Relaxed structures: Pb2STe

Biaxial strain was applied to Pb2STe in the (0001) plane. Positive strain is tensile. Indices refer to the conventional cell of the ordered crystal (R3m). On the cubic axes of the simpler crystal in which S and Te aren't told apart, (0001) is of the type {111}. The atoms and the rest of the lattice relaxed, so that the only stress is the imposed one.

Pb2STe (R3m), relaxed in r2SCAN (VASP):
{"group": "R3m", "cell": {"a": 4.423, "c": 86.483}, "sites": [["Pb", "3a", 0, 0, 0.0031], ["Pb", "3a", 0, 0, 0.124], ["Pb", "3a", 0, 0, 0.2531], ["Pb", "3a", 0, 0, 0.374], ["Pb", "3a", 0, 0, 0.5032], ["Pb", "3a", 0, 0, 0.6239], ["Pb", "3a", 0, 0, 0.7449], ["Pb", "3a", 0, 0, 0.8739], ["S", "3a", 0, 0, 0.0596], ["S", "3a", 0, 0, 0.1885], ["S", "3a", 0, 0, 0.6885], ["S", "3a", 0, 0, 0.9384], ["Te", "3a", 0, 0, 0.3134], ["Te", "3a", 0, 0, 0.4345], ["Te", "3a", 0, 0, 0.5635], ["Te", "3a", 0, 0, 0.8136]]}

Pb2STe (R3m), relaxed in PBEsol (VASP):
{"group": "R3m", "cell": {"a": 4.363, "c": 85.359}, "sites": [["Pb", "3a", 0, 0, 0.1262], ["Pb", "3a", 0, 0, 0.2553], ["Pb", "3a", 0, 0, 0.3762], ["Pb", "3a", 0, 0, 0.4967], ["Pb", "3a", 0, 0, 0.626], ["Pb", "3a", 0, 0, 0.7468], ["Pb", "3a", 0, 0, 0.876], ["Pb", "3a", 0, 0, 0.9968], ["S", "3a", 0, 0, 0.0616], ["S", "3a", 0, 0, 0.3115], ["S", "3a", 0, 0, 0.8115], ["S", "3a", 0, 0, 0.9404], ["Te", "3a", 0, 0, 0.1864], ["Te", "3a", 0, 0, 0.4365], ["Te", "3a", 0, 0, 0.5655], ["Te", "3a", 0, 0, 0.6866]]}

Pb2STe (R3m), -1% biaxial strain in the (0001) plane, relaxed in r2SCAN (VASP):
{"group": "R3m", "cell": {"a": 4.378, "c": 87.394}, "sites": [["Pb", "3a", 0, 0, 0.1261], ["Pb", "3a", 0, 0, 0.255], ["Pb", "3a", 0, 0, 0.3761], ["Pb", "3a", 0, 0, 0.4969], ["Pb", "3a", 0, 0, 0.626], ["Pb", "3a", 0, 0, 0.7469], ["Pb", "3a", 0, 0, 0.876], ["Pb", "3a", 0, 0, 0.9969], ["S", "3a", 0, 0, 0.0616], ["S", "3a", 0, 0, 0.3115], ["S", "3a", 0, 0, 0.8115], ["S", "3a", 0, 0, 0.9404], ["Te", "3a", 0, 0, 0.1864], ["Te", "3a", 0, 0, 0.4366], ["Te", "3a", 0, 0, 0.5654], ["Te", "3a", 0, 0, 0.6866]]}

Pb2STe (R3m), -1% biaxial strain in the (0001) plane, relaxed in PBEsol (VASP):
{"group": "R3m", "cell": {"a": 4.319, "c": 86.306}, "sites": [["Pb", "3a", 0, 0, 0.1262], ["Pb", "3a", 0, 0, 0.2552], ["Pb", "3a", 0, 0, 0.3762], ["Pb", "3a", 0, 0, 0.4968], ["Pb", "3a", 0, 0, 0.626], ["Pb", "3a", 0, 0, 0.7468], ["Pb", "3a", 0, 0, 0.876], ["Pb", "3a", 0, 0, 0.9968], ["S", "3a", 0, 0, 0.0616], ["S", "3a", 0, 0, 0.3115], ["S", "3a", 0, 0, 0.8115], ["S", "3a", 0, 0, 0.9404], ["Te", "3a", 0, 0, 0.1864], ["Te", "3a", 0, 0, 0.4365], ["Te", "3a", 0, 0, 0.5655], ["Te", "3a", 0, 0, 0.6866]]}

Pb2STe (R3m), -0.5% biaxial strain in the (0001) plane, relaxed in r2SCAN (VASP):
{"group": "R3m", "cell": {"a": 4.401, "c": 86.941}, "sites": [["Pb", "3a", 0, 0, 0.1261], ["Pb", "3a", 0, 0, 0.2551], ["Pb", "3a", 0, 0, 0.3761], ["Pb", "3a", 0, 0, 0.4969], ["Pb", "3a", 0, 0, 0.626], ["Pb", "3a", 0, 0, 0.7469], ["Pb", "3a", 0, 0, 0.876], ["Pb", "3a", 0, 0, 0.9969], ["S", "3a", 0, 0, 0.0616], ["S", "3a", 0, 0, 0.3115], ["S", "3a", 0, 0, 0.8115], ["S", "3a", 0, 0, 0.9404], ["Te", "3a", 0, 0, 0.1864], ["Te", "3a", 0, 0, 0.4365], ["Te", "3a", 0, 0, 0.5655], ["Te", "3a", 0, 0, 0.6866]]}

Pb2STe (R3m), -0.5% biaxial strain in the (0001) plane, relaxed in PBEsol (VASP):
{"group": "R3m", "cell": {"a": 4.341, "c": 85.833}, "sites": [["Pb", "3a", 0, 0, 0.0032], ["Pb", "3a", 0, 0, 0.124], ["Pb", "3a", 0, 0, 0.2532], ["Pb", "3a", 0, 0, 0.374], ["Pb", "3a", 0, 0, 0.5032], ["Pb", "3a", 0, 0, 0.6238], ["Pb", "3a", 0, 0, 0.7448], ["Pb", "3a", 0, 0, 0.8738], ["S", "3a", 0, 0, 0.0596], ["S", "3a", 0, 0, 0.1885], ["S", "3a", 0, 0, 0.6885], ["S", "3a", 0, 0, 0.9384], ["Te", "3a", 0, 0, 0.3134], ["Te", "3a", 0, 0, 0.4345], ["Te", "3a", 0, 0, 0.5635], ["Te", "3a", 0, 0, 0.8136]]}

Pb2STe (R3m), +0.5% biaxial strain in the (0001) plane, relaxed in r2SCAN (VASP):
{"group": "R3m", "cell": {"a": 4.445, "c": 86.026}, "sites": [["Pb", "3a", 0, 0, 0.0031], ["Pb", "3a", 0, 0, 0.124], ["Pb", "3a", 0, 0, 0.2531], ["Pb", "3a", 0, 0, 0.374], ["Pb", "3a", 0, 0, 0.5032], ["Pb", "3a", 0, 0, 0.6238], ["Pb", "3a", 0, 0, 0.7448], ["Pb", "3a", 0, 0, 0.8739], ["S", "3a", 0, 0, 0.0596], ["S", "3a", 0, 0, 0.1885], ["S", "3a", 0, 0, 0.6885], ["S", "3a", 0, 0, 0.9385], ["Te", "3a", 0, 0, 0.3135], ["Te", "3a", 0, 0, 0.4345], ["Te", "3a", 0, 0, 0.5635], ["Te", "3a", 0, 0, 0.8136]]}

Pb2STe (R3m), +0.5% biaxial strain in the (0001) plane, relaxed in PBEsol (VASP):
{"group": "R3m", "cell": {"a": 4.385, "c": 84.885}, "sites": [["Pb", "3a", 0, 0, 0.1262], ["Pb", "3a", 0, 0, 0.2553], ["Pb", "3a", 0, 0, 0.3762], ["Pb", "3a", 0, 0, 0.4967], ["Pb", "3a", 0, 0, 0.626], ["Pb", "3a", 0, 0, 0.7468], ["Pb", "3a", 0, 0, 0.876], ["Pb", "3a", 0, 0, 0.9968], ["S", "3a", 0, 0, 0.0616], ["S", "3a", 0, 0, 0.3115], ["S", "3a", 0, 0, 0.8115], ["S", "3a", 0, 0, 0.9405], ["Te", "3a", 0, 0, 0.1864], ["Te", "3a", 0, 0, 0.4365], ["Te", "3a", 0, 0, 0.5656], ["Te", "3a", 0, 0, 0.6865]]}

Pb2STe (R3m), +1% biaxial strain in the (0001) plane, relaxed in r2SCAN (VASP):
{"group": "R3m", "cell": {"a": 4.467, "c": 85.575}, "sites": [["Pb", "3a", 0, 0, 0.1262], ["Pb", "3a", 0, 0, 0.2552], ["Pb", "3a", 0, 0, 0.3762], ["Pb", "3a", 0, 0, 0.4968], ["Pb", "3a", 0, 0, 0.626], ["Pb", "3a", 0, 0, 0.7469], ["Pb", "3a", 0, 0, 0.876], ["Pb", "3a", 0, 0, 0.9968], ["S", "3a", 0, 0, 0.0615], ["S", "3a", 0, 0, 0.3115], ["S", "3a", 0, 0, 0.8115], ["S", "3a", 0, 0, 0.9404], ["Te", "3a", 0, 0, 0.1864], ["Te", "3a", 0, 0, 0.4365], ["Te", "3a", 0, 0, 0.5655], ["Te", "3a", 0, 0, 0.6865]]}

Pb2STe (R3m), +1% biaxial strain in the (0001) plane, relaxed in PBEsol (VASP):
{"group": "R3m", "cell": {"a": 4.406, "c": 84.409}, "sites": [["Pb", "3a", 0, 0, 0.1262], ["Pb", "3a", 0, 0, 0.2553], ["Pb", "3a", 0, 0, 0.3762], ["Pb", "3a", 0, 0, 0.4967], ["Pb", "3a", 0, 0, 0.626], ["Pb", "3a", 0, 0, 0.7467], ["Pb", "3a", 0, 0, 0.876], ["Pb", "3a", 0, 0, 0.9967], ["S", "3a", 0, 0, 0.0615], ["S", "3a", 0, 0, 0.3115], ["S", "3a", 0, 0, 0.8115], ["S", "3a", 0, 0, 0.9405], ["Te", "3a", 0, 0, 0.1864], ["Te", "3a", 0, 0, 0.4365], ["Te", "3a", 0, 0, 0.5656], ["Te", "3a", 0, 0, 0.6865]]}

Pb2STe (R3m), +1% biaxial strain in the (0001) plane, other dimensions held, relaxed in r2SCAN (VASP):
{"group": "R3m", "cell": {"a": 4.467, "c": 86.483}, "sites": [["Pb", "3a", 0, 0, 0.1261], ["Pb", "3a", 0, 0, 0.2551], ["Pb", "3a", 0, 0, 0.3761], ["Pb", "3a", 0, 0, 0.4968], ["Pb", "3a", 0, 0, 0.626], ["Pb", "3a", 0, 0, 0.7469], ["Pb", "3a", 0, 0, 0.876], ["Pb", "3a", 0, 0, 0.9969], ["S", "3a", 0, 0, 0.0616], ["S", "3a", 0, 0, 0.3115], ["S", "3a", 0, 0, 0.8115], ["S", "3a", 0, 0, 0.9404], ["Te", "3a", 0, 0, 0.1864], ["Te", "3a", 0, 0, 0.4365], ["Te", "3a", 0, 0, 0.5655], ["Te", "3a", 0, 0, 0.6866]]}

Pb2STe (R3m), +1% biaxial strain in the (0001) plane, other dimensions held, relaxed in PBEsol (VASP):
{"group": "R3m", "cell": {"a": 4.406, "c": 85.362}, "sites": [["Pb", "3a", 0, 0, 0.1262], ["Pb", "3a", 0, 0, 0.2552], ["Pb", "3a", 0, 0, 0.3762], ["Pb", "3a", 0, 0, 0.4967], ["Pb", "3a", 0, 0, 0.626], ["Pb", "3a", 0, 0, 0.7468], ["Pb", "3a", 0, 0, 0.876], ["Pb", "3a", 0, 0, 0.9968], ["S", "3a", 0, 0, 0.0616], ["S", "3a", 0, 0, 0.3115], ["S", "3a", 0, 0, 0.8115], ["S", "3a", 0, 0, 0.9404], ["Te", "3a", 0, 0, 0.1864], ["Te", "3a", 0, 0, 0.4365], ["Te", "3a", 0, 0, 0.5655], ["Te", "3a", 0, 0, 0.6866]]}
